Crystal record: Y2Mn6Fe11 (R-3m)

The starting structure is that of Ce2Fe12Co5 (R-3m), with the Fe on one of its sites replaced by Mn, Co replaced by Fe, and Ce replaced by Y.

VASP relaxed the atoms and the lattice in PBE, with PBE PAW potentials (Mn_pv, Fe_pv, Y_sv), a 520 eV cutoff, Gaussian smearing of 0.1 eV and 4×4×4 k-points along the computed cell's own vectors. The spins are collinear and spin–orbit coupling is left out, so no moment has an orbital part. An atom's moment is the part within a sphere round it, so the atoms' moments needn't add up to the cell's. In a test, such moments on V to Ni lay typically 0.2 to 0.4 μB from measured ordered moments. In a test, a search of spin orders like the one below ended with antiparallel spins for three in four known antiferromagnets, and with parallel ones for seven in eight ferromagnets.

Computing times, on virtual CPUs of a shared server
Method | k-points | Work | Runs | Total CPU time
PBE (VASP) | 4×4×4 | 1 cell of 19 atoms, relaxed | 8 | 18 h
A total includes any relaxation, mostly from another method's geometry, and further runs for band edges, spin states, other properties or references, whose cells and meshes can differ.

The PBE formation energy is against the pure elements, each relaxed by the same method, and has no fitted corrections. In a test on known compounds, such values lay typically 0.05 eV per atom from measured enthalpies, and over 0.18 in one case of ten.

Net spin moment of the 19-atom cell: PBE gives 19.94 μB
Formation energy: PBE gives 0.056 eV/atom
Volume: PBE gives 12.82 Å³ per atom

In PBE the state given has antiparallel spins that don't cancel, and no gap or one of under 0.1 eV. Its spins started with sizes of 4 μB on Mn and 3 μB on Fe. The crystal was first relaxed from a start with parallel spins, and two other patterns of signs were then tried at that geometry. The first state is the one given. The nearest other had antiparallel spins that don't cancel, with a net moment of 12.12 μB for this cell, and lay 33 meV per atom of Fe above it. An order that wasn't tried may lie lower. The relaxation kept the symmetry of the atoms and their starting spins. Any distortions of under 0.02 Å were then averaged out.

As the formation energy is positive, the crystal is unstable against its elements in this method.

The crystal is trigonal, R-3m (No. 166, hexagonal axes), with a = 8.217 Å, c = 12.495 Å. These and the sites are of the conventional cell, and the computed one has 19 atoms.

Element | Site | Position | Spin moment in PBE (μB)
Mn | 18h | 0.0147, 0.5073, 0.1621 | −0.20
Fe | 18f | 0, 0.2977, 0 | 2.06
Fe | 9d | 0, 1/2, 1/2 | 1.69
Fe | 6c | 0, 0, 0.0929 | 2.21
Y | 6c | 0, 0, 0.3332 | −0.14